Relaxed structures: WMoO6

In WMoO6, every W atom was replaced by Cr or Re. Each began in the structure of WMoO6, and the atoms and the lattice relaxed within its symmetry.

CrMoO6 (P4mm), unstable to distortion according to a learned potential, relaxed in PBEsol (VASP):
{"group": "P4mm", "cell": {"a": 5.062, "c": 4.194}, "sites": [["Cr", "1b", 0.5, 0.5, 0.9001], ["Mo", "1a", 0, 0, 0.0852], ["O", "1a", 0, 0, 0.4927], ["O", "1b", 0.5, 0.5, 0.5268], ["O", "4d", 0.2578, 0.2578, 0.9988]]}

CrMoO6 (P4mm), held on the lattice of WMoO6, relaxed in PBEsol (VASP) (doubtful):
{"group": "P4mm", "cell": {"a": 5.304, "c": 3.964}, "sites": [["Cr", "1b", 0.5, 0.5, 0.9216], ["Mo", "1a", 0, 0, 0.0578], ["O", "1a", 0, 0, 0.4942], ["O", "1b", 0.5, 0.5, 0.5255], ["O", "4d", 0.2568, 0.2568, 0.0002]]}
